Relaxed structures from a DFT study of W on Sn's site in SnO (P4/nmm)

They can include metastable forms and reference structures, such as a clean host or a free molecule. Learned potentials proposed many of the starting structures, and made any amorphous part.

A periodic cell (O24Sn23W, charge +2), relaxed in r2SCAN+rVV10:
48
Lattice="7.5891 -3.7946 4.7668 3.7946 7.5891 -4.7668 -3.7946 7.5891 4.7668" pbc="T T T"
Sn 2.915 2.915 -1.152
Sn 6.561 6.645 -1.177
Sn 2.877 6.708 -1.185
Sn 2.871 10.378 -1.19
O 4.714 2.801 0.035
O 8.559 2.877 0.001
O 2.82 4.75 -0.02
O 6.591 4.724 0.032
O 4.717 6.645 0.037
O 8.516 6.626 -0.03
O 0.958 6.678 -0.021
O 6.621 8.523 -0.033
O 2.866 8.551 0.031
O 0.943 10.396 -0.004
O 2.821 12.333 -0.008
O 2.779 0.93 0.149
O 0.97 2.786 0.148
O 0.931 14.303 0.139
W 0.94 0.949 0.679
Sn 4.834 0.953 1.209
Sn 4.717 4.758 1.195
Sn 8.441 4.758 1.195
Sn 0.966 4.856 1.168
Sn 0.946 8.533 1.162
Sn 4.757 8.556 1.155
Sn 0.964 12.231 1.166
Sn 6.552 -0.874 3.61
Sn 2.82 2.821 3.555
Sn 6.629 2.869 3.6
Sn -0.861 6.574 3.607
Sn 6.628 6.598 3.611
Sn 2.901 6.662 3.617
Sn 6.549 10.35 3.573
Sn 2.837 10.432 3.634
O 4.731 2.82 4.731
O 0.949 2.861 4.744
O 2.854 4.753 4.718
O 6.683 8.537 4.734
O 6.685 0.952 4.767
O 6.624 4.72 4.771
O 0.963 6.68 4.755
O 4.771 6.66 4.797
O 2.893 8.56 4.822
O 6.712 -2.818 4.891
Sn 4.708 0.952 5.89
Sn 0.983 4.734 5.888
Sn 4.725 4.718 5.914
Sn 4.79 8.547 5.942

A periodic cell (O24Sn23W, atomic moments summing to 1.7 μB), relaxed in r2SCAN+rVV10:
48
Lattice="7.5891 -3.7946 4.7668 3.7946 7.5891 -4.7668 -3.7946 7.5891 4.7668" pbc="T T T"
Sn 2.894 6.705 -1.245
Sn 6.555 6.689 -1.224
Sn 2.906 10.385 -1.249
Sn 2.875 2.836 -1.094
O 4.754 2.822 0.027
O 8.524 2.85 0.04
O 2.836 4.712 0.005
O 6.615 4.747 0.007
O 4.714 6.637 -0.006
O 0.966 6.666 0
O 2.849 8.553 -0.039
O 0.958 10.433 -0.024
O 0.949 2.755 0.116
O 10.393 4.747 0.115
O 0.931 14.306 0.085
O 2.864 0.928 0.162
W 0.922 0.938 0.853
Sn 0.961 8.55 1.136
Sn 4.736 8.55 1.135
Sn 4.797 0.947 1.207
Sn 0.974 4.811 1.167
Sn 4.739 4.759 1.17
Sn 8.476 4.777 1.185
Sn 0.977 12.275 1.167
Sn 2.783 2.793 3.51
Sn 6.586 -0.945 3.643
Sn 6.656 2.849 3.601
Sn 2.872 6.639 3.614
Sn 6.641 6.64 3.611
Sn 2.847 10.437 3.637
Sn 6.574 10.421 3.646
Sn -0.897 6.646 3.661
O 4.714 -0.922 4.747
O 2.821 0.952 4.738
O 4.747 2.823 4.714
O 0.939 2.862 4.746
O 2.85 4.737 4.733
O 6.685 0.939 4.761
O 6.642 4.743 4.756
O -0.946 4.781 4.786
O 4.754 6.641 4.781
O 0.986 6.66 4.779
O 2.874 8.538 4.786
O 6.654 8.548 4.775
Sn 4.726 0.973 5.895
Sn 0.98 4.733 5.913
Sn 4.727 4.707 5.901
Sn 4.752 8.523 5.957

A periodic cell (O24Sn23W, atomic moments summing to 3.1 μB), relaxed in r2SCAN+rVV10:
48
Lattice="7.5891 -3.7946 4.7668 3.7946 7.5891 -4.7668 -3.7946 7.5891 4.7668" pbc="T T T"
Sn 2.883 6.701 -1.233
Sn 6.597 6.672 -1.217
Sn 2.88 10.399 -1.216
Sn 2.858 2.859 -1.112
O 4.739 2.826 0.01
O 8.53 2.862 0.041
O 2.851 4.753 -0.034
O 6.62 4.751 -0.006
O 0.961 6.668 -0.02
O 4.731 6.652 -0.028
O 2.85 8.551 -0.019
O 0.943 10.431 -0.014
O 2.865 12.324 0.02
O 2.828 0.933 0.13
O 0.959 2.829 0.115
O 10.45 4.748 0.13
O 0.943 14.233 0.12
W 0.947 0.945 0.969
Sn 4.737 4.771 1.139
Sn 0.95 8.543 1.131
Sn 4.75 8.547 1.128
Sn 4.776 0.951 1.193
Sn 0.978 4.796 1.154
Sn 8.49 4.773 1.185
Sn 0.97 12.288 1.181
Sn 2.803 2.795 3.502
Sn 6.648 2.853 3.599
Sn 6.633 6.641 3.618
Sn 2.855 6.651 3.603
Sn 2.849 10.439 3.629
Sn 6.614 -0.929 3.663
Sn -0.921 6.612 3.674
Sn 6.606 10.407 3.676
O 2.836 0.945 4.73
O 0.956 2.84 4.725
O 4.731 2.827 4.709
O 2.843 4.728 4.691
O 4.731 -0.932 4.765
O 6.668 0.96 4.77
O 6.624 4.74 4.756
O 4.734 6.64 4.778
O 0.972 6.656 4.776
O 2.863 8.549 4.784
O 6.637 8.529 4.795
Sn 4.719 0.978 5.898
Sn 0.996 4.713 5.896
Sn 4.713 4.711 5.883
Sn 4.734 8.522 5.954

A periodic cell (O24Sn23W, charge +1, atomic moments summing to 0.9 μB), relaxed in r2SCAN+rVV10:
48
Lattice="7.5891 -3.7946 4.7668 3.7946 7.5891 -4.7668 -3.7946 7.5891 4.7668" pbc="T T T"
Sn 2.888 6.707 -1.199
Sn 6.567 6.662 -1.19
Sn 2.892 10.387 -1.198
Sn 2.868 2.873 -1.139
O 4.715 2.803 0.009
O 8.559 2.876 0.002
O 2.823 4.748 -0.041
O 6.596 4.729 0.016
O 4.722 6.641 0.017
O 0.961 6.679 -0.033
O 6.628 8.524 -0.026
O 2.866 8.553 0.009
O 0.946 10.404 -0.031
O 2.768 0.926 0.118
O 0.959 2.776 0.118
O 0.932 14.299 0.095
W 0.938 0.946 0.849
Sn 0.968 4.833 1.148
Sn 0.945 8.54 1.138
Sn 0.965 12.254 1.141
Sn 4.803 0.954 1.198
Sn 4.712 4.747 1.159
Sn 8.465 4.764 1.168
Sn 4.756 8.551 1.156
Sn 2.806 2.807 3.546
Sn 6.595 -0.907 3.616
Sn 6.635 2.863 3.592
Sn -0.902 6.609 3.629
Sn 6.63 6.613 3.6
Sn 2.878 6.664 3.615
Sn 2.84 10.431 3.629
Sn 6.593 10.391 3.604
O 4.732 -0.955 4.728
O 4.73 2.822 4.725
O 2.846 4.752 4.71
O 6.672 8.532 4.731
O 6.715 -2.823 4.846
O 6.682 0.958 4.752
O 0.955 2.858 4.755
O -0.953 4.744 4.756
O 6.618 4.726 4.759
O 0.962 6.681 4.76
O 4.761 6.654 4.783
O 2.886 8.561 4.815
Sn 4.728 0.955 5.886
Sn 0.983 4.743 5.894
Sn 4.719 4.717 5.9
Sn 4.787 8.544 5.93

A periodic cell (O24Sn23W, charge +3, atomic moments summing to 0.8 μB), relaxed in r2SCAN+rVV10:
48
Lattice="7.5891 -3.7946 4.7668 3.7946 7.5891 -4.7668 -3.7946 7.5891 4.7668" pbc="T T T"
Sn 2.912 2.908 -1.152
Sn 2.877 6.712 -1.184
Sn 6.559 6.657 -1.174
Sn 2.88 10.371 -1.187
O 4.709 2.804 0.027
O 8.555 2.894 0.001
O 6.586 4.735 0.001
O 2.824 4.762 -0.042
O 4.711 6.65 0.025
O 8.513 6.622 -0.049
O 0.965 6.688 -0.041
O 2.867 8.546 0.022
O 6.624 8.52 -0.005
O 0.955 10.389 -0.029
O 10.509 4.776 0.141
O 2.759 0.926 0.152
O 0.971 2.767 0.155
O 0.932 14.311 0.153
W 0.926 0.942 0.73
Sn 0.949 8.534 1.138
Sn 4.837 0.957 1.205
Sn 4.714 4.762 1.167
Sn 8.417 4.765 1.187
Sn 0.974 4.864 1.153
Sn 4.747 8.543 1.162
Sn 0.983 12.217 1.155
Sn 6.56 -0.867 3.596
Sn 2.819 2.818 3.588
Sn 6.622 2.868 3.598
Sn -0.851 6.578 3.602
Sn 6.617 6.605 3.619
Sn 2.899 6.665 3.628
Sn 6.556 10.345 3.585
Sn 2.836 10.425 3.627
O 4.728 2.811 4.742
O -0.962 4.732 4.733
O 2.852 4.747 4.723
O 6.695 0.952 4.761
O 0.943 2.85 4.764
O 6.617 4.723 4.768
O 0.962 6.682 4.758
O 4.762 6.664 4.814
O 6.691 8.533 4.752
O 2.902 8.565 4.823
Sn 4.722 0.941 5.902
Sn 0.977 4.734 5.891
Sn 4.728 4.718 5.92
Sn 4.789 8.56 5.946

A periodic cell (O50Sn49W, charge +2), relaxed in r2SCAN+rVV10:
100
Lattice="0 -11.3837 4.7668 -7.5891 3.7946 9.5336 -11.3837 3.7946 -4.7668" pbc="T T T"
Sn -12.32 2.885 -1.179
Sn -8.564 2.887 -1.185
Sn -12.331 -0.914 -1.142
Sn -8.549 -0.922 -1.14
O -12.308 -2.86 -0.013
O -8.565 -2.856 0.002
O -4.736 -2.848 0.035
O -6.672 -0.964 0.018
O -10.441 -0.929 0.029
O -2.846 -0.934 -0.009
O -4.781 0.943 0.01
O -12.336 0.975 -0.015
O -8.552 0.97 -0.021
O -14.232 2.866 -0.003
O -10.439 2.867 -0.025
O -10.423 -4.823 0.087
W -10.431 -6.649 0.613
Sn -14.222 0.967 1.148
Sn -10.444 0.995 1.149
Sn -14.234 4.753 1.127
Sn -6.547 -6.643 1.195
Sn -2.841 -2.855 1.185
Sn -10.442 -2.77 1.193
Sn -6.639 -2.837 1.182
Sn -2.943 0.943 1.184
Sn -6.69 0.972 1.153
Sn -4.777 -8.541 3.618
Sn -1.045 -8.455 3.581
Sn -12.298 -4.771 3.58
Sn -8.558 -4.766 3.584
Sn -4.729 -4.747 3.618
Sn -12.321 -0.953 3.618
Sn -8.539 -0.96 3.611
Sn -4.738 -0.956 3.611
Sn -16.12 2.806 3.618
Sn -12.35 2.841 3.621
Sn -8.532 2.842 3.591
O -14.216 -4.752 4.733
O -6.631 -4.75 4.735
O -12.316 -2.86 4.745
O -6.637 -0.955 4.749
O -8.533 0.944 4.749
O -4.747 0.947 4.749
O -10.442 2.837 4.744
O -6.629 2.838 4.739
O -2.847 -8.571 4.758
O -6.653 -8.524 4.754
O -12.339 -6.637 4.773
O -8.541 -6.631 4.761
O -4.723 -6.648 4.768
O -10.432 -4.754 4.758
O -2.825 -4.752 4.772
O -8.543 -2.858 4.753
O -4.729 -2.853 4.75
O -14.212 -0.964 4.756
O -10.431 -0.938 4.782
O -16.119 0.917 4.761
O -12.338 0.944 4.789
O -14.248 2.832 4.803
O -16.143 4.747 4.772
O -12.344 4.739 4.782
O -0.875 -10.435 4.864
O -18.023 6.704 4.861
Sn -10.433 -6.636 5.919
Sn -6.646 -6.634 5.909
Sn -2.855 -6.632 5.933
Sn -14.204 -2.87 5.883
Sn -10.428 -2.861 5.915
Sn -6.644 -2.864 5.896
Sn -14.231 0.919 5.914
Sn -6.636 0.942 5.887
Sn -10.423 0.952 5.899
Sn -14.217 4.726 5.946
Sn -18.016 4.655 5.964
Sn -8.632 2.739 8.348
Sn -4.737 -8.54 8.36
Sn -16.014 -4.843 8.352
Sn -8.529 -4.775 8.37
Sn -4.729 -4.769 8.356
Sn -12.293 -4.75 8.39
Sn -8.522 -0.987 8.387
Sn -16.021 -0.859 8.356
Sn -12.281 -0.95 8.409
Sn -12.374 2.833 8.396
O -8.536 -6.66 9.532
O -4.725 -6.657 9.514
O -10.421 -4.766 9.548
O -6.627 -4.769 9.507
O -14.222 -4.72 9.541
O -8.524 -2.873 9.531
O -14.221 -0.975 9.537
O -8.505 0.951 9.537
O -16.19 -2.857 9.631
O -12.282 -2.846 9.576
O -10.398 -0.954 9.578
O -6.63 -0.985 9.565
Sn -10.428 -6.666 10.671
Sn -6.626 -6.661 10.67
Sn -10.388 -2.871 10.697
Sn -6.627 -2.9 10.674

A periodic cell (O50Sn49W, charge +1, atomic moments summing to 0.9 μB), relaxed in r2SCAN+rVV10:
100
Lattice="0 -11.3837 4.7668 -7.5891 3.7946 9.5336 -11.3837 3.7946 -4.7668" pbc="T T T"
Sn -12.326 -0.932 -1.159
Sn -8.544 -0.936 -1.155
Sn -12.292 2.898 -1.21
Sn -8.578 2.906 -1.211
O -12.306 -2.862 -0.014
O -8.565 -2.86 -0.003
O -4.742 -2.847 0.024
O -6.669 -0.96 0.013
O -10.436 -0.939 0.012
O -2.846 -0.93 -0.007
O -4.775 0.948 0.009
O -12.322 0.974 -0.042
O -8.553 0.974 -0.047
O -14.225 2.865 -0.043
O -10.433 2.866 -0.027
O -10.428 -4.824 0.089
W -10.431 -6.647 0.824
Sn -14.209 0.977 1.123
Sn -10.439 0.984 1.129
Sn -6.691 0.981 1.137
Sn -14.23 4.744 1.116
Sn -6.573 -6.644 1.188
Sn -10.44 -2.794 1.183
Sn -6.648 -2.846 1.17
Sn -2.836 -2.848 1.168
Sn -2.916 0.945 1.185
Sn -4.76 -8.544 3.606
Sn -0.986 -8.514 3.618
Sn -12.286 -4.789 3.554
Sn -8.577 -4.785 3.556
Sn -4.724 -4.744 3.603
Sn -12.33 -0.951 3.599
Sn -8.536 -0.951 3.598
Sn -4.746 -0.952 3.598
Sn -16.126 2.821 3.614
Sn -8.537 2.848 3.599
Sn -12.343 2.85 3.617
O -6.654 -8.515 4.731
O -14.214 -4.761 4.715
O -10.434 -4.751 4.747
O -6.635 -4.756 4.71
O -12.317 -2.864 4.722
O -8.546 -2.861 4.725
O -4.733 -2.85 4.745
O -4.754 0.946 4.742
O -6.633 2.843 4.745
O -2.841 -8.575 4.76
O -12.329 -6.64 4.755
O -8.542 -6.63 4.755
O -4.716 -6.647 4.754
O -2.82 -4.748 4.765
O -14.213 -0.965 4.757
O -6.643 -0.955 4.755
O -10.434 -0.939 4.755
O -16.117 0.923 4.758
O -12.339 0.949 4.767
O -8.535 0.949 4.751
O -14.245 2.847 4.787
O -10.44 2.844 4.756
O -16.15 4.75 4.766
O -12.342 4.746 4.788
O -0.875 -10.44 4.866
O -18.022 6.708 4.858
Sn -10.433 -6.634 5.914
Sn -6.64 -6.631 5.893
Sn -2.843 -6.639 5.92
Sn -14.2 -2.88 5.878
Sn -10.431 -2.854 5.889
Sn -6.654 -2.873 5.881
Sn -14.227 0.927 5.914
Sn -10.43 0.948 5.903
Sn -6.638 0.947 5.898
Sn -14.23 4.739 5.934
Sn -18.018 4.683 5.956
Sn -4.74 -8.54 8.353
Sn -16.081 -4.784 8.383
Sn -8.533 -4.767 8.37
Sn -4.726 -4.762 8.357
Sn -12.306 -4.749 8.386
Sn -12.302 -0.951 8.393
Sn -8.522 -0.972 8.381
Sn -16.083 -0.918 8.387
Sn -12.362 2.839 8.391
Sn -8.573 2.805 8.387
O -8.535 -6.651 9.54
O -4.724 -6.658 9.514
O -10.424 -4.76 9.546
O -6.625 -4.765 9.509
O -14.229 -4.72 9.534
O -8.526 -2.867 9.527
O -14.227 -0.978 9.535
O -8.504 0.954 9.534
O -16.192 -2.854 9.631
O -12.297 -2.846 9.559
O -6.632 -0.978 9.562
O -10.406 -0.945 9.554
Sn -10.427 -6.656 10.688
Sn -6.623 -6.656 10.674
Sn -10.4 -2.861 10.697
Sn -6.628 -2.892 10.678

A periodic cell (O24Sn23W, charge +2), relaxed in HSE06:
48
Lattice="7.5891 -3.7946 4.7668 3.7946 7.5891 -4.7668 -3.7946 7.5891 4.7668" pbc="T T T"
Sn 6.567 6.643 -1.155
Sn 2.873 6.703 -1.167
Sn 2.865 10.391 -1.168
Sn 2.928 2.931 -1.149
O 4.715 2.801 0.03
O 8.561 2.876 0.002
O 6.593 4.724 0.037
O 2.822 4.75 -0.02
O 4.719 6.646 0.038
O 8.521 6.625 -0.023
O 0.96 6.676 -0.014
O 6.621 8.523 -0.025
O 2.867 8.554 0.025
O 0.94 10.4 0.003
O 2.817 12.34 -0.001
O 2.768 0.929 0.128
O 0.979 2.777 0.137
O 0.929 14.313 0.136
W 0.946 0.951 0.617
Sn 0.95 8.535 1.149
Sn 4.753 8.555 1.14
Sn 4.829 0.952 1.185
Sn 4.719 4.763 1.182
Sn 8.439 4.754 1.185
Sn 0.969 4.852 1.151
Sn 0.959 12.235 1.155
Sn 6.542 -0.859 3.617
Sn 2.825 2.825 3.58
Sn 6.627 2.87 3.622
Sn -0.851 6.561 3.615
Sn 6.63 6.595 3.627
Sn 2.9 6.653 3.632
Sn 6.541 10.332 3.585
Sn 2.839 10.434 3.648
O 4.733 2.82 4.74
O 0.948 2.863 4.749
O 2.853 4.751 4.728
O 6.677 8.534 4.737
O 6.685 0.95 4.769
O 6.623 4.721 4.777
O 0.961 6.675 4.753
O 4.771 6.656 4.796
O 2.889 8.559 4.818
O 6.726 -2.812 4.88
Sn 4.708 0.956 5.884
Sn 0.981 4.731 5.882
Sn 4.725 4.719 5.909
Sn 4.78 8.539 5.929

A periodic cell (O24Sn23W, net moment 2 μB), relaxed in HSE06:
48
Lattice="7.5891 -3.7946 4.7668 3.7946 7.5891 -4.7668 -3.7946 7.5891 4.7668" pbc="T T T"
Sn 2.882 6.692 -1.216
Sn 6.573 6.677 -1.202
Sn 2.89 10.4 -1.226
Sn 2.896 2.846 -1.097
O 2.846 8.553 -0.051
O 4.763 2.824 0.033
O 2.835 4.703 0.015
O 6.623 4.744 0.014
O 4.718 6.639 -0.012
O 0.96 6.659 0.009
O 0.946 10.438 -0.009
O 2.874 0.93 0.135
O 0.954 2.749 0.081
O 8.521 2.848 0.051
O 10.389 4.749 0.104
W 0.933 0.942 0.798
Sn 0.958 8.547 1.119
Sn 4.734 8.553 1.112
Sn 4.792 0.944 1.191
Sn 0.971 4.803 1.154
Sn 4.742 4.757 1.154
Sn 8.481 4.777 1.179
Sn 0.974 12.283 1.155
Sn 2.797 2.804 3.537
Sn 6.576 -0.938 3.647
Sn 6.652 2.846 3.622
Sn 2.873 6.637 3.638
Sn 6.637 6.642 3.634
Sn -0.887 6.635 3.661
Sn 2.852 10.435 3.657
Sn 6.563 10.419 3.656
O 2.818 0.954 4.73
O 4.754 2.822 4.729
O 0.936 2.866 4.736
O 2.853 4.738 4.744
O 4.718 -0.92 4.76
O 6.683 0.936 4.767
O 6.641 4.742 4.76
O -0.954 4.79 4.792
O 4.755 6.64 4.789
O -2.865 6.727 4.825
O 0.986 6.653 4.78
O 2.872 8.535 4.791
O 6.651 8.552 4.783
Sn 4.723 0.97 5.886
Sn 0.972 4.735 5.899
Sn 4.728 4.707 5.894
Sn 4.748 8.522 5.945

A periodic cell (O24Sn23W, charge +1, net moment 1 μB), relaxed in HSE06:
48
Lattice="7.5891 -3.7946 4.7668 3.7946 7.5891 -4.7668 -3.7946 7.5891 4.7668" pbc="T T T"
Sn 2.883 6.705 -1.172
Sn 6.568 6.659 -1.168
Sn 2.887 10.392 -1.171
Sn 2.88 2.88 -1.125
O 4.718 2.802 0.017
O 8.561 2.878 0.012
O 2.829 4.749 -0.034
O 6.599 4.729 0.026
O 4.722 6.644 0.027
O 0.963 6.674 -0.019
O 6.624 8.523 -0.018
O 2.867 8.557 0.016
O 0.942 10.41 -0.016
O 2.838 12.335 -0.002
O 2.768 0.924 0.107
O 0.969 2.777 0.112
O 0.931 14.297 0.093
W 0.942 0.947 0.785
Sn 0.97 4.825 1.141
Sn 0.946 8.541 1.129
Sn 0.963 12.265 1.141
Sn 4.804 0.952 1.186
Sn 4.718 4.751 1.154
Sn 8.469 4.762 1.167
Sn 4.752 8.552 1.153
Sn 6.594 -0.91 3.643
Sn 2.808 2.808 3.568
Sn 6.632 2.86 3.623
Sn -0.9 6.603 3.644
Sn 6.629 6.616 3.628
Sn 2.88 6.657 3.636
Sn 2.843 10.434 3.649
Sn 6.596 10.393 3.628
O 4.73 -0.956 4.74
O 4.726 2.818 4.738
O 2.847 4.75 4.724
O 6.665 8.537 4.745
O 6.715 -2.82 4.849
O 6.679 0.953 4.768
O 0.959 2.861 4.765
O 6.616 4.726 4.769
O 0.962 6.678 4.763
O 4.759 6.653 4.795
O 2.885 8.561 4.817
Sn 4.722 0.956 5.888
Sn 0.981 4.744 5.892
Sn 4.72 4.717 5.902
Sn 4.777 8.541 5.927

A periodic cell (O24Sn23W, charge +3, net moment 1 μB), relaxed in HSE06:
48
Lattice="7.5891 -3.7946 4.7668 3.7946 7.5891 -4.7668 -3.7946 7.5891 4.7668" pbc="T T T"
Sn 2.87 6.703 -1.169
Sn 6.568 6.652 -1.16
Sn 2.877 10.385 -1.173
Sn 2.924 2.926 -1.147
O 4.71 2.805 0.025
O 8.556 2.889 0.006
O 6.591 4.732 0.011
O 2.825 4.761 -0.032
O 4.711 6.649 0.021
O 8.517 6.621 -0.037
O 0.962 6.688 -0.031
O 2.869 8.548 0.011
O 6.624 8.52 -0.009
O 0.953 10.394 -0.021
O 2.827 12.329 -0.021
O 2.752 0.926 0.126
O 0.981 2.763 0.145
O 0.929 14.316 0.149
W 0.934 0.945 0.651
Sn 0.972 4.862 1.144
Sn 0.956 8.537 1.125
Sn 4.748 8.544 1.135
Sn 0.976 12.22 1.147
Sn 4.828 0.957 1.187
Sn 4.719 4.767 1.157
Sn 8.422 4.761 1.179
Sn 6.547 -0.856 3.609
Sn 2.827 2.826 3.602
Sn 6.617 2.872 3.621
Sn -0.84 6.565 3.61
Sn 6.619 6.603 3.636
Sn 2.899 6.655 3.645
Sn 6.547 10.327 3.597
Sn 2.84 10.427 3.646
O 2.852 4.747 4.736
O 6.693 0.952 4.764
O 4.73 2.813 4.754
O 0.943 2.853 4.763
O 6.619 4.726 4.775
O 0.962 6.678 4.759
O 4.762 6.661 4.811
O 6.682 8.529 4.756
O 2.895 8.562 4.82
O 6.728 -2.812 4.899
Sn 4.714 0.946 5.894
Sn 0.977 4.728 5.887
Sn 4.728 4.721 5.916
Sn 4.777 8.549 5.935

A periodic cell (O24Sn23W, net moment 4 μB), relaxed in HSE06:
48
Lattice="7.5891 -3.7946 4.7668 3.7946 7.5891 -4.7668 -3.7946 7.5891 4.7668" pbc="T T T"
Sn 2.87 6.688 -1.202
Sn 6.612 6.668 -1.192
Sn 2.867 10.412 -1.193
Sn 2.872 2.868 -1.103
O 4.747 2.834 0.019
O 8.528 2.854 0.048
O 2.856 4.756 -0.018
O 6.626 4.752 -0.007
O 0.955 6.662 -0.014
O 4.736 6.657 -0.031
O 2.85 8.553 -0.027
O 0.937 10.433 -0.011
O 2.865 12.324 0.02
O 2.858 0.936 0.101
O 0.963 2.857 0.09
O 10.423 4.747 0.106
O 0.944 14.207 0.094
W 0.951 0.945 0.855
Sn 0.97 4.79 1.145
Sn 4.747 4.773 1.127
Sn 0.95 8.542 1.12
Sn 4.747 8.55 1.116
Sn 4.774 0.95 1.177
Sn 8.493 4.77 1.171
Sn 0.967 12.292 1.166
Sn 2.816 2.805 3.536
Sn 6.643 2.85 3.618
Sn 2.855 6.646 3.628
Sn 6.625 6.642 3.64
Sn 2.852 10.434 3.649
Sn 6.612 -0.923 3.668
Sn -0.916 6.608 3.673
Sn 6.6 10.402 3.684
O 2.836 0.948 4.732
O 0.956 2.841 4.721
O 4.733 2.83 4.724
O 2.845 4.727 4.71
O 4.733 -0.928 4.772
O 6.659 0.96 4.776
O 6.623 4.741 4.761
O 0.972 6.648 4.781
O 4.731 6.636 4.79
O 2.861 8.544 4.79
O 6.626 8.528 4.803
Sn 4.72 0.977 5.891
Sn 0.989 4.716 5.887
Sn 4.719 4.713 5.886
Sn 4.729 8.519 5.945

A periodic cell (O24Sn23W, charge +2), relaxed in DD-RSH-CAM:
48
Lattice="7.5891 -3.7946 4.7668 3.7946 7.5891 -4.7668 -3.7946 7.5891 4.7668" pbc="T T T"
Sn 2.933 2.936 -1.134
Sn 6.572 6.645 -1.134
Sn 2.87 6.699 -1.147
Sn 2.863 10.392 -1.148
O 4.717 2.805 0.031
O 8.559 2.872 0.005
O 6.596 4.726 0.039
O 2.824 4.751 -0.016
O 4.72 6.647 0.035
O 8.522 6.628 -0.018
O 0.96 6.674 -0.01
O 6.621 8.525 -0.02
O 2.865 8.552 0.023
O 0.941 10.402 0.007
O 2.817 12.338 -0.001
O 2.764 0.93 0.117
O 0.981 2.772 0.127
O 0.93 14.319 0.128
W 0.947 0.952 0.6
Sn 0.966 4.846 1.135
Sn 0.95 8.536 1.134
Sn 4.75 8.554 1.123
Sn 0.959 12.241 1.139
Sn 4.825 0.953 1.167
Sn 4.724 4.767 1.168
Sn 8.445 4.753 1.17
Sn 6.538 -0.856 3.633
Sn 2.826 2.827 3.6
Sn 6.629 2.871 3.637
Sn -0.846 6.558 3.629
Sn 2.896 6.649 3.647
Sn 6.632 6.596 3.644
Sn 6.538 10.327 3.605
Sn 2.839 10.434 3.666
O 4.734 2.821 4.738
O 2.852 4.75 4.731
O 6.674 8.531 4.742
O 6.684 0.952 4.767
O 0.947 2.862 4.75
O 6.626 4.721 4.773
O 0.96 6.672 4.756
O 4.769 6.655 4.788
O 2.885 8.557 4.815
O 6.732 -2.811 4.874
Sn 4.708 0.961 5.869
Sn 0.981 4.728 5.869
Sn 4.728 4.72 5.889
Sn 4.773 8.533 5.912

A periodic cell (O24Sn23W, net moment 2 μB), relaxed in DD-RSH-CAM:
48
Lattice="7.5891 -3.7946 4.7668 3.7946 7.5891 -4.7668 -3.7946 7.5891 4.7668" pbc="T T T"
Sn 2.877 6.684 -1.187
Sn 6.583 6.672 -1.174
Sn 2.881 10.407 -1.197
Sn 2.907 2.848 -1.085
O 2.845 8.552 -0.05
O 4.769 2.828 0.039
O 2.84 4.702 0.019
O 6.627 4.742 0.017
O 4.721 6.64 -0.011
O 0.958 6.655 0.013
O 0.942 10.441 -0.002
O 2.896 0.931 0.116
O 0.958 2.756 0.05
O 8.517 2.844 0.054
O 10.371 4.748 0.094
W 0.939 0.944 0.747
Sn 0.968 4.795 1.135
Sn 4.747 4.759 1.141
Sn 0.954 8.546 1.105
Sn 4.734 8.554 1.097
Sn 0.973 12.291 1.138
Sn 4.789 0.943 1.175
Sn 8.484 4.774 1.167
Sn 2.802 2.81 3.563
Sn 6.649 2.845 3.64
Sn 6.57 -0.94 3.663
Sn -0.88 6.635 3.673
Sn 2.869 6.635 3.656
Sn 6.637 6.642 3.653
Sn 2.851 10.433 3.678
Sn 6.558 10.42 3.675
O 2.817 0.956 4.73
O 4.755 2.824 4.734
O 0.935 2.866 4.737
O 2.852 4.738 4.747
O 4.718 -0.918 4.769
O 6.678 0.935 4.767
O 6.642 4.743 4.759
O -0.954 4.793 4.794
O 0.989 6.648 4.785
O 4.753 6.639 4.786
O -2.864 6.72 4.802
O 2.869 8.532 4.792
O 6.646 8.552 4.786
Sn 4.723 0.972 5.873
Sn 0.972 4.734 5.886
Sn 4.729 4.71 5.879
Sn 4.744 8.519 5.927

A periodic cell (O24Sn23W, charge +1, net moment 1 μB), relaxed in DD-RSH-CAM:
48
Lattice="7.5891 -3.7946 4.7668 3.7946 7.5891 -4.7668 -3.7946 7.5891 4.7668" pbc="T T T"
Sn 2.883 2.882 -1.107
Sn 2.877 6.699 -1.15
Sn 6.575 6.658 -1.146
Sn 2.882 10.395 -1.148
O 4.72 2.805 0.018
O 8.558 2.874 0.013
O 2.831 4.748 -0.028
O 6.602 4.729 0.026
O 4.723 6.646 0.023
O 0.961 6.672 -0.015
O 6.622 8.524 -0.018
O 2.867 8.556 0.013
O 0.94 10.413 -0.011
O 2.839 12.337 -0.001
O 2.771 0.925 0.098
O 0.971 2.779 0.101
O 0.932 14.297 0.086
W 0.945 0.948 0.769
Sn 0.969 4.819 1.121
Sn 4.722 4.755 1.137
Sn 8.474 4.76 1.149
Sn 0.946 8.541 1.111
Sn 4.749 8.551 1.138
Sn 0.963 12.272 1.123
Sn 4.8 0.952 1.167
Sn 2.812 2.812 3.588
Sn 6.633 2.86 3.637
Sn 6.629 6.617 3.646
Sn 6.594 -0.91 3.663
Sn -0.899 6.604 3.663
Sn 2.877 6.653 3.651
Sn 2.842 10.433 3.666
Sn 6.595 10.391 3.651
O 4.732 -0.954 4.745
O 4.728 2.82 4.738
O 2.847 4.75 4.727
O 6.662 8.535 4.75
O 6.715 -2.82 4.843
O 6.676 0.955 4.767
O 0.958 2.859 4.762
O 6.617 4.725 4.766
O 0.962 6.675 4.765
O 4.758 6.652 4.79
O 2.881 8.558 4.815
Sn 4.72 0.96 5.871
Sn 0.981 4.741 5.875
Sn 4.722 4.719 5.885
Sn 4.771 8.537 5.91
